Relaxed structures: MgSe

Biaxial strain was applied to MgSe in the (10-10) plane. Positive strain is tensile. The atoms and the rest of the lattice relaxed, so that the only stress is the imposed one.

MgSe (P63mc), relaxed in PBEsol+D3(BJ)+SOC (VASP):
{"group": "P6_3mc", "cell": {"a": 4.176, "c": 6.701}, "sites": [["Mg", "2b", "1/3", "2/3", 0.999], ["Se", "2b", "1/3", "2/3", 0.3794]]}

MgSe (P63mc), -1.5% biaxial strain in the (10-10) plane, relaxed in HSE06 (our DFT code):
{"group": "Cmc2_1", "cell": {"a": 4.165, "b": 7.437, "c": 6.711}, "sites": [["Mg", "4a", 0, 0.3332, 0.0021], ["Se", "4a", 0, 0.3376, 0.6195]]}

MgSe (P63mc), -1.5% biaxial strain in the (10-10) plane, relaxed in PBEsol (our DFT code):
{"group": "Cmc2_1", "cell": {"a": 4.157, "b": 7.432, "c": 6.681}, "sites": [["Mg", "4a", 0, 0.3329, 0.0026], ["Se", "4a", 0, 0.3381, 0.619]]}

MgSe (P63mc), -1.5% biaxial strain in the (10-10) plane, relaxed in r2SCAN (our DFT code):
{"group": "Cmc2_1", "cell": {"a": 4.159, "b": 7.426, "c": 6.711}, "sites": [["Mg", "4a", 0, 0.3332, 0.0019], ["Se", "4a", 0, 0.3376, 0.6197]]}

MgSe (P63mc), -1.5% biaxial strain in the (10-10) plane, relaxed in PBEsol+D3(BJ)+SOC (VASP):
{"group": "Cmc2_1", "cell": {"a": 4.114, "b": 7.365, "c": 6.6}, "sites": [["Mg", "4a", 0, 0.3327, 0.0031], ["Se", "4a", 0, 0.3388, 0.6185]]}

MgSe (P63mc), -1.5% biaxial strain in the (10-10) plane, relaxed in r2SCAN+rVV10 (VASP):
{"group": "Cmc2_1", "cell": {"a": 4.141, "b": 7.398, "c": 6.682}, "sites": [["Mg", "4a", 0, 0.3332, 0.002], ["Se", "4a", 0, 0.3378, 0.6196]]}

MgSe (P63mc), -1.5% biaxial strain in the (10-10) plane, relaxed in BLYP (SIESTA):
{"group": "Cmc2_1", "cell": {"a": 4.254, "b": 7.58, "c": 6.892}, "sites": [["Mg", "4a", 0, 0.3337, 0.0011], ["Se", "4a", 0, 0.3367, 0.6205]]}

MgSe (P63mc), -3% biaxial strain in the (10-10) plane, relaxed in HSE06 (our DFT code):
{"group": "Cmc2_1", "cell": {"a": 4.102, "b": 7.553, "c": 6.609}, "sites": [["Mg", "4a", 0, 0.3331, 0.0041], ["Se", "4a", 0, 0.3417, 0.6175]]}

MgSe (P63mc), -3% biaxial strain in the (10-10) plane, relaxed in PBEsol (our DFT code):
{"group": "Cmc2_1", "cell": {"a": 4.094, "b": 7.556, "c": 6.579}, "sites": [["Mg", "4a", 0, 0.3327, 0.0047], ["Se", "4a", 0, 0.3426, 0.6169]]}

MgSe (P63mc), -3% biaxial strain in the (10-10) plane, relaxed in r2SCAN (our DFT code):
{"group": "Cmc2_1", "cell": {"a": 4.096, "b": 7.541, "c": 6.609}, "sites": [["Mg", "4a", 0, 0.3332, 0.0038], ["Se", "4a", 0, 0.3416, 0.6178]]}

MgSe (P63mc), -3% biaxial strain in the (10-10) plane, relaxed in PBEsol+D3(BJ)+SOC (VASP):
{"group": "Cmc2_1", "cell": {"a": 4.051, "b": 7.496, "c": 6.499}, "sites": [["Mg", "4a", 0, 0.3324, 0.0054], ["Se", "4a", 0, 0.3436, 0.6162]]}

MgSe (P63mc), -3% biaxial strain in the (10-10) plane, relaxed in r2SCAN+rVV10 (VASP):
{"group": "Cmc2_1", "cell": {"a": 4.078, "b": 7.517, "c": 6.58}, "sites": [["Mg", "4a", 0, 0.3334, 0.004], ["Se", "4a", 0, 0.3418, 0.6176]]}

MgSe (P63mc), -3% biaxial strain in the (10-10) plane, relaxed in BLYP (SIESTA):
{"group": "Cmc2_1", "cell": {"a": 4.19, "b": 7.679, "c": 6.787}, "sites": [["Mg", "4a", 0, 0.3334, 0.0027], ["Se", "4a", 0, 0.3403, 0.6189]]}

MgSe (P63mc), -4.5% biaxial strain in the (10-10) plane, relaxed in HSE06 (our DFT code):
{"group": "Cmc2_1", "cell": {"a": 4.038, "b": 7.672, "c": 6.507}, "sites": [["Mg", "4a", 0, 0.3332, 0.0063], ["Se", "4a", 0, 0.3455, 0.6153]]}

MgSe (P63mc), -4.5% biaxial strain in the (10-10) plane, relaxed in PBEsol (our DFT code):
{"group": "Cmc2_1", "cell": {"a": 4.03, "b": 7.682, "c": 6.477}, "sites": [["Mg", "4a", 0, 0.3328, 0.0071], ["Se", "4a", 0, 0.3466, 0.6145]]}

MgSe (P63mc), -4.5% biaxial strain in the (10-10) plane, relaxed in r2SCAN (our DFT code):
{"group": "Cmc2_1", "cell": {"a": 4.032, "b": 7.66, "c": 6.507}, "sites": [["Mg", "4a", 0, 0.3335, 0.0061], ["Se", "4a", 0, 0.3454, 0.6155]]}

MgSe (P63mc), -4.5% biaxial strain in the (10-10) plane, relaxed in PBEsol+D3(BJ)+SOC (VASP):
{"group": "Cmc2_1", "cell": {"a": 3.988, "b": 7.627, "c": 6.399}, "sites": [["Mg", "4a", 0, 0.3326, 0.008], ["Se", "4a", 0, 0.3477, 0.6136]]}

MgSe (P63mc), -4.5% biaxial strain in the (10-10) plane, relaxed in r2SCAN+rVV10 (VASP):
{"group": "Cmc2_1", "cell": {"a": 4.015, "b": 7.639, "c": 6.479}, "sites": [["Mg", "4a", 0, 0.3336, 0.0063], ["Se", "4a", 0, 0.3456, 0.6153]]}

MgSe (P63mc), -4.5% biaxial strain in the (10-10) plane, relaxed in BLYP (SIESTA):
{"group": "Cmc2_1", "cell": {"a": 4.125, "b": 7.784, "c": 6.682}, "sites": [["Mg", "4a", 0, 0.3327, 0.0046], ["Se", "4a", 0, 0.3445, 0.617]]}

MgSe (P63mc), -4.5% biaxial strain in the (10-10) plane, other dimensions held, relaxed in HSE06 (our DFT code):
{"group": "Cmc2_1", "cell": {"a": 4.038, "b": 7.324, "c": 6.507}, "sites": [["Mg", "4a", 0, 0.3326, 0.0035], ["Se", "4a", 0, 0.3408, 0.6181]]}

MgSe (P63mc), -4.5% biaxial strain in the (10-10) plane, other dimensions held, relaxed in PBEsol (our DFT code):
{"group": "Cmc2_1", "cell": {"a": 4.03, "b": 7.31, "c": 6.477}, "sites": [["Mg", "4a", 0, 0.3316, 0.004], ["Se", "4a", 0, 0.3419, 0.6176]]}

MgSe (P63mc), -4.5% biaxial strain in the (10-10) plane, other dimensions held, relaxed in r2SCAN (our DFT code):
{"group": "Cmc2_1", "cell": {"a": 4.032, "b": 7.313, "c": 6.507}, "sites": [["Mg", "4a", 0, 0.3325, 0.0033], ["Se", "4a", 0, 0.341, 0.6183]]}

MgSe (P63mc), -4.5% biaxial strain in the (10-10) plane, other dimensions held, relaxed in PBEsol+D3(BJ)+SOC (VASP):
{"group": "Cmc2_1", "cell": {"a": 3.988, "b": 7.234, "c": 6.399}, "sites": [["Mg", "4a", 0, 0.3307, 0.0045], ["Se", "4a", 0, 0.343, 0.6171]]}

MgSe (P63mc), -4.5% biaxial strain in the (10-10) plane, other dimensions held, relaxed in r2SCAN+rVV10 (VASP):
{"group": "Cmc2_1", "cell": {"a": 4.015, "b": 7.282, "c": 6.479}, "sites": [["Mg", "4a", 0, 0.3325, 0.0033], ["Se", "4a", 0, 0.3411, 0.6183]]}

MgSe (P63mc), -4.5% biaxial strain in the (10-10) plane, other dimensions held, relaxed in BLYP (SIESTA):
{"group": "Cmc2_1", "cell": {"a": 4.125, "b": 7.481, "c": 6.682}, "sites": [["Mg", "4a", 0, 0.3331, 0.0025], ["Se", "4a", 0, 0.3401, 0.6191]]}
